Relaxed structures: TiS2

In TiS2, every Ti atom was replaced by Zr or Hf. Each began in the structure of TiS2, and the atoms and the lattice relaxed within its symmetry.

TiS2 (I4/m), relaxed in r2SCAN:
{"group": "I4/m", "cell": {"a": 12.57, "c": 3.425}, "sites": [["S", "8h", 0.0385, 0.6661, 0], ["S", "8h", 0.1472, 0.1957, 0.5], ["Ti", "8h", 0.166, 0.3316, 0]]}

TiS2 (I4/m), relaxed in PBEsol:
{"group": "I4/m", "cell": {"a": 12.415, "c": 3.358}, "sites": [["S", "8h", 0.0368, 0.666, 0], ["S", "8h", 0.1448, 0.1939, 0.5], ["Ti", "8h", 0.1666, 0.3306, 0]]}

ZrS2 (I4/m), relaxed in r2SCAN:
{"group": "I4/m", "cell": {"a": 13.259, "c": 3.714}, "sites": [["S", "8h", 0.0377, 0.6678, 0], ["S", "8h", 0.1497, 0.1991, 0.5], ["Zr", "8h", 0.161, 0.3322, 0]]}

ZrS2 (I4/m), relaxed in PBEsol:
{"group": "I4/m", "cell": {"a": 13.15, "c": 3.651}, "sites": [["S", "8h", 0.0362, 0.6685, 0], ["S", "8h", 0.1481, 0.1985, 0.5], ["Zr", "8h", 0.1627, 0.3324, 0]]}

HfS2 (I4/m), relaxed in r2SCAN:
{"group": "I4/m", "cell": {"a": 13.107, "c": 3.677}, "sites": [["Hf", "8h", 0.1597, 0.3309, 0], ["S", "8h", 0.0383, 0.6672, 0], ["S", "8h", 0.1492, 0.1976, 0.5]]}

HfS2 (I4/m), relaxed in PBEsol:
{"group": "I4/m", "cell": {"a": 13.016, "c": 3.622}, "sites": [["Hf", "8h", 0.1612, 0.331, 0], ["S", "8h", 0.0371, 0.6677, 0], ["S", "8h", 0.1477, 0.1967, 0.5]]}

HfS2 (I4/m), held on the lattice of TiS2, relaxed in r2SCAN:
{"group": "I4/m", "cell": {"a": 12.57, "c": 3.426}, "sites": [["Hf", "8h", 0.1557, 0.3221, 0], ["S", "8h", 0.0404, 0.6633, 0], ["S", "8h", 0.1433, 0.1796, 0.5]]}

HfS2 (I4/m), held on the lattice of TiS2, relaxed in PBEsol:
{"group": "I4/m", "cell": {"a": 12.415, "c": 3.358}, "sites": [["Hf", "8h", 0.1562, 0.3199, 0], ["S", "8h", 0.0402, 0.662, 0], ["S", "8h", 0.1415, 0.1749, 0.5]]}
